TaWCo6 (Pmm2)

The starting structure is a calculated one from the Open Quantum Materials Database.

Method
Structure relaxed by PBEsol in our DFT code. Also run on that structure: the hybrid HSE06 (our DFT code) and r2SCAN (VASP). Relaxed separately: the machine-learned potential PET-OMat-S.

Computing times, on virtual CPUs of a shared AMD EPYC server
Method | k-points | One run
PBEsol (our DFT code) | 10×8×9 | 4.3 min on 1 CPU
r2SCAN (VASP) | 10×8×9 | not given
MS-PBEl (VASP) | 10×8×9 | not given
HSE06 (our DFT code) | 8×7×7 | 2.1 min on 16 CPUs
PET-OMat-S | n/a | under 1 s on 1 CPU
PBEsol+DMFT (w2dynamics) | 8×8×8 | not given
One run is the wall time to compute the 8-atom cell from scratch, at fixed geometry with those k-points, plus any analysis of its bands, orbitals and charges, which differs between methods. DMFT's k-points and times are for primitive cells, which can have fewer atoms, and one run covers its bands and all the iterations of its loop.

HSE06 tends to make a metal's bands too wide and its moments too large, so a GGA is often nearer to measurement. The density of states is a broadened average over interpolated bands, and can be 20% or more from the value at the Fermi level itself. Bulk TaWCo6 was computed with parallel spins. At its relaxed geometry under PBEsol, one antiparallel start ends within 15 meV per magnetic atom, so the true order is left open.

Structure
The crystal is orthorhombic, Pmm2 (No. 25), with a = 4.055 Å, b = 5.082 Å, c = 4.439 Å. Its sites are Co 1b (0, 1/2, 0.976), 1c (1/2, 0, 0.353), 2g (0, 0.251, 0.495), 2h (1/2, 0.258, 0.818); Ta 1a (0, 0, 0.999); W 1d (1/2, 1/2, 0.317).

Properties
Property | Method and value
Formation energy (eV/atom) | PBEsol gives −0.160, PET-OMat-S gives −0.125
Spin moment per atom (μB) | PBEsol gives 0.30, HSE06 gives 0.83, r2SCAN gives 0.45
Volume per atom (Å³) | PBEsol gives 11.43, PET-OMat-S gives 11.87
Bulk modulus (GPa) | PET-OMat-S gives 237
Density of states at E_F (states/eV per atom) | PBEsol gives 0.93, HSE06 gives 0.41, r2SCAN gives 0.74

It has no band gap in PBEsol, and the states at the Fermi level are mainly Co d. It has none in HSE06 either. Dynamical mean-field theory (PBEsol+DMFT in w2dynamics; U = 7.3 eV and J = 0.88 eV on Co d) describes the paramagnet at 600 K. Such results depend on U and J. The paramagnet is a Fermi liquid. It has a mass enhancement of 1.5 and no large unscreened d moment.

Stability
At 0 K, PET-OMat-S finds no imaginary vibration in a supercell of 64 atoms.